Relaxed structures: AgCuS

The amount of P in AgCuS was varied, by putting it in place of one S atom in cells of 24 and 12 atoms. In each cell the atoms and the lattice relaxed.

P substituting for S in AgCuS (Pnma), 12.5% P, relaxed in PBEsol (VASP):
24
Lattice="-0.0256 3.8649 6.6564 -0.0256 -3.8649 6.6564 7.9605 0 -0.0338" pbc="T T T"
Cu 1.866 -0.94 1.845
Ag 7.834 0.966 1.943
S 2.107 0.966 3.013
S 5.694 -0.948 3.643
Ag 0.086 -0.877 4.404
Cu 5.943 0.966 4.751
Cu 1.984 -2.899 5.099
Cu 2.128 0.966 5.278
Ag 4.202 -1.254 5.779
Ag 4.202 3.186 5.779
S 1.766 -0.99 6.237
S 1.766 2.923 6.237
P 6.089 -2.899 6.879
S 6.155 0.966 6.979
Ag 3.791 0.966 7.655
Cu 5.867 -0.981 8.05
Cu 5.867 2.913 8.05
Ag 3.955 -2.899 8.132
Cu 1.841 -0.992 8.501
Ag 7.762 0.966 8.892
S 2.177 0.966 9.534
S 5.669 -0.984 10.3
Ag 0.06 -1.055 11.06
Cu 6.098 0.966 11.309

P substituting for S in AgCuS (Pnma), 25% P, relaxed in PBEsol (VASP):
12
Lattice="0 3.7733 0 -0.1311 0 6.8286 8.0993 0 -0.1662" pbc="T T T"
P 6.129 0.943 0.176
Ag 4.028 0.943 1.438
Cu 6.008 2.83 1.451
Ag 8.002 0.943 1.688
Cu 1.928 2.83 1.687
S 2.091 0.943 2.911
S 5.745 2.83 3.663
Ag 7.999 2.83 4.55
Cu 5.94 0.943 4.813
Cu 2.012 0.943 5.13
Ag 4.254 2.83 6.028
S 1.773 2.83 6.273
